NiCuAl (Cm)

The starting structure is that of Al (Fm-3m), with 1/3 of the Al replaced by Cu and 1/3 of the Al replaced by Ni in one ordered arrangement.

Structure relaxed by PBE in a DFT program. Relaxed separately: the machine-learned potential PET-OMat-S.

Computing times, on virtual CPUs of a shared Intel Xeon (Granite Rapids) server
Method | k-points | One run
PBE | 14×8×14 | 77 s on 6 CPUs
r2SCAN | 14×8×14 | 7.7 min on 1 CPU
PET-OMat-S | n/a | under 1 s on 1 CPU
One run is the wall time to compute the 6-atom cell from scratch, at fixed geometry with those k-points, plus any analysis of its bands, orbitals and charges, which differs between methods.

The density of states is a broadened average over interpolated bands, and can be 20% or more from the value at the Fermi level itself. The properties listed below are for a state with no moment on Ni.

data_NiCuAl
_symmetry_space_group_name_H-M 'Cm'
_symmetry_Int_Tables_number 8
_cell_length_a 10.724
_cell_length_b 2.731
_cell_length_c 5.203
_cell_angle_alpha 90
_cell_angle_beta 103.26
_cell_angle_gamma 90
loop_
_atom_site_label
_atom_site_fract_x
_atom_site_fract_y
_atom_site_fract_z
Al1 0.6716 0 0.8616
Al2 0.9892 0 0.4728
Ni1 0.0033 0 0.9853
Ni2 0.3347 0 0.1626
Cu1 0.3334 0 0.6718
Cu2 0.6677 0 0.3458

At 0 K, PET-OMat-S finds no imaginary vibration in a supercell of 48 atoms.

Property | PBE | PET-OMat-S
Formation energy (eV/atom) | −0.273 | −0.276
Volume per atom (Å³) | 12.36 | 12.22
Bulk modulus (GPa) | n/a | 142
Density of states at E_F (states/eV per atom) | 0.51 | n/a

It has no band gap in PBE. The force field EAM disagrees on the bulk modulus, giving 70 GPa.